Relaxed structures: LaLuF6

A uniaxial stress strained LaLuF6 along [010]. Positive strain is tensile. Indices refer to the conventional cell of the ordered crystal (P2/m). On the hexagonal axes of the simpler crystal in which La and Lu aren't told apart, [010] is of the type <11-20>. The atoms and the rest of the lattice relaxed, so that the only stress is the imposed one.

LaLuF6 (P2/m), +0.8% uniaxial strain along [010], relaxed in PBE (VASP):
{"group": "P2/m", "cell": {"a": 4.483, "b": 4.082, "c": 6.988, "beta": 90.88}, "sites": [["F", "1a", 0, 0, 0], ["F", "1f", 0, 0.5, 0.5], ["F", "2m", 0.3878, 0, 0.6523], ["F", "2n", 0.4008, 0.5, 0.1844], ["La", "1d", 0.5, 0, 0], ["Lu", "1h", 0.5, 0.5, 0.5]]}

LaLuF6 (P2/m), +1.6% uniaxial strain along [010], relaxed in PBE (VASP):
{"group": "P2/m", "cell": {"a": 4.482, "b": 4.115, "c": 6.969, "beta": 91.24}, "sites": [["F", "1a", 0, 0, 0], ["F", "1f", 0, 0.5, 0.5], ["F", "2m", 0.3887, 0, 0.6522], ["F", "2n", 0.4029, 0.5, 0.184], ["La", "1d", 0.5, 0, 0], ["Lu", "1h", 0.5, 0.5, 0.5]]}

LaLuF6 (P2/m), +2.4% uniaxial strain along [010], relaxed in PBE (VASP):
{"group": "P2/m", "cell": {"a": 4.481, "b": 4.147, "c": 6.95, "beta": 91.59}, "sites": [["F", "1a", 0, 0, 0], ["F", "1f", 0, 0.5, 0.5], ["F", "2m", 0.3895, 0, 0.6521], ["F", "2n", 0.4048, 0.5, 0.1837], ["La", "1d", 0.5, 0, 0], ["Lu", "1h", 0.5, 0.5, 0.5]]}

LaLuF6 (P2/m), +2.4% uniaxial strain along [010], other dimensions held, relaxed in PBE (VASP):
{"group": "P2/m", "cell": {"a": 4.485, "b": 4.147, "c": 7.009, "beta": 90.51}, "sites": [["F", "1a", 0, 0, 0], ["F", "1f", 0, 0.5, 0.5], ["F", "2m", 0.3926, 0, 0.6534], ["F", "2n", 0.4093, 0.5, 0.1846], ["La", "1d", 0.5, 0, 0], ["Lu", "1h", 0.5, 0.5, 0.5]]}
